Relaxed structures: HfZrS4

Biaxial strain was applied to HfZrS4 in the (0001) plane. Positive strain is tensile. The atoms and the rest of the lattice relaxed, so that the only stress is the imposed one.

HfZrS4 (P-3m1), relaxed in rev-vdW-DF2 (Quantum ESPRESSO):
{"group": "P-3m1", "cell": {"a": 3.642, "c": 11.681}, "sites": [["Hf", "1a", 0, 0, 0], ["S", "2d", "1/3", "2/3", 0.1238], ["S", "2d", "1/3", "2/3", 0.6255], ["Zr", "1b", 0, 0, 0.5]]}

HfZrS4 (P-3m1), +0.75% biaxial strain in the (0001) plane, relaxed in r2SCAN+D3(BJ) (VASP):
{"group": "P-3m1", "cell": {"a": 3.672, "c": 11.663}, "sites": [["Hf", "1a", 0, 0, 0], ["S", "2d", "1/3", "2/3", 0.1209], ["S", "2d", "1/3", "2/3", 0.6235], ["Zr", "1b", 0, 0, 0.5]]}

HfZrS4 (P-3m1), +0.75% biaxial strain in the (0001) plane, relaxed in rev-vdW-DF2 (Quantum ESPRESSO):
{"group": "P-3m1", "cell": {"a": 3.669, "c": 11.641}, "sites": [["Hf", "1a", 0, 0, 0], ["S", "2d", "1/3", "2/3", 0.1231], ["S", "2d", "1/3", "2/3", 0.6248], ["Zr", "1b", 0, 0, 0.5]]}

HfZrS4 (P-3m1), +0.75% biaxial strain in the (0001) plane, relaxed in LDA (GPAW):
{"group": "P-3m1", "cell": {"a": 3.6, "c": 11.271}, "sites": [["Hf", "1a", 0, 0, 0], ["S", "2d", "1/3", "2/3", 0.1265], ["S", "2d", "1/3", "2/3", 0.6281], ["Zr", "1b", 0, 0, 0.5]]}

HfZrS4 (P-3m1), +1.5% biaxial strain in the (0001) plane, relaxed in r2SCAN+D3(BJ) (VASP):
{"group": "P-3m1", "cell": {"a": 3.699, "c": 11.622}, "sites": [["Hf", "1a", 0, 0, 0], ["S", "2d", "1/3", "2/3", 0.1202], ["S", "2d", "1/3", "2/3", 0.6228], ["Zr", "1b", 0, 0, 0.5]]}

HfZrS4 (P-3m1), +1.5% biaxial strain in the (0001) plane, relaxed in rev-vdW-DF2 (Quantum ESPRESSO):
{"group": "P-3m1", "cell": {"a": 3.696, "c": 11.606}, "sites": [["Hf", "1a", 0, 0, 0], ["S", "2d", "1/3", "2/3", 0.1224], ["S", "2d", "1/3", "2/3", 0.6241], ["Zr", "1b", 0, 0, 0.5]]}

HfZrS4 (P-3m1), +1.5% biaxial strain in the (0001) plane, relaxed in LDA (GPAW):
{"group": "P-3m1", "cell": {"a": 3.627, "c": 11.238}, "sites": [["Hf", "1a", 0, 0, 0], ["S", "2d", "1/3", "2/3", 0.1257], ["S", "2d", "1/3", "2/3", 0.6273], ["Zr", "1b", 0, 0, 0.5]]}

HfZrS4 (P-3m1), +2.25% biaxial strain in the (0001) plane, relaxed in r2SCAN+D3(BJ) (VASP):
{"group": "P-3m1", "cell": {"a": 3.727, "c": 11.581}, "sites": [["Hf", "1a", 0, 0, 0], ["S", "2d", "1/3", "2/3", 0.1195], ["S", "2d", "1/3", "2/3", 0.6222], ["Zr", "1b", 0, 0, 0.5]]}

HfZrS4 (P-3m1), +2.25% biaxial strain in the (0001) plane, relaxed in rev-vdW-DF2 (Quantum ESPRESSO):
{"group": "P-3m1", "cell": {"a": 3.724, "c": 11.566}, "sites": [["Hf", "1a", 0, 0, 0], ["S", "2d", "1/3", "2/3", 0.1217], ["S", "2d", "1/3", "2/3", 0.6234], ["Zr", "1b", 0, 0, 0.5]]}

HfZrS4 (P-3m1), +2.25% biaxial strain in the (0001) plane, relaxed in LDA (GPAW):
{"group": "P-3m1", "cell": {"a": 3.654, "c": 11.204}, "sites": [["Hf", "1a", 0, 0, 0], ["S", "2d", "1/3", "2/3", 0.1249], ["S", "2d", "1/3", "2/3", 0.6265], ["Zr", "1b", 0, 0, 0.5]]}

HfZrS4 (P-3m1), +2.25% biaxial strain in the (0001) plane, other dimensions held, relaxed in r2SCAN+D3(BJ) (VASP):
{"group": "P-3m1", "cell": {"a": 3.727, "c": 11.702}, "sites": [["Hf", "1a", 0, 0, 0], ["S", "2d", "1/3", "2/3", 0.1184], ["S", "2d", "1/3", "2/3", 0.6211], ["Zr", "1b", 0, 0, 0.5]]}

HfZrS4 (P-3m1), +2.25% biaxial strain in the (0001) plane, other dimensions held, relaxed in rev-vdW-DF2 (Quantum ESPRESSO):
{"group": "P-3m1", "cell": {"a": 3.724, "c": 11.682}, "sites": [["Hf", "1a", 0, 0, 0], ["S", "2d", "1/3", "2/3", 0.1206], ["S", "2d", "1/3", "2/3", 0.6223], ["Zr", "1b", 0, 0, 0.5]]}

HfZrS4 (P-3m1), +2.25% biaxial strain in the (0001) plane, other dimensions held, relaxed in LDA (GPAW):
{"group": "P-3m1", "cell": {"a": 3.654, "c": 11.301}, "sites": [["Hf", "1a", 0, 0, 0], ["S", "2d", "1/3", "2/3", 0.124], ["S", "2d", "1/3", "2/3", 0.6256], ["Zr", "1b", 0, 0, 0.5]]}
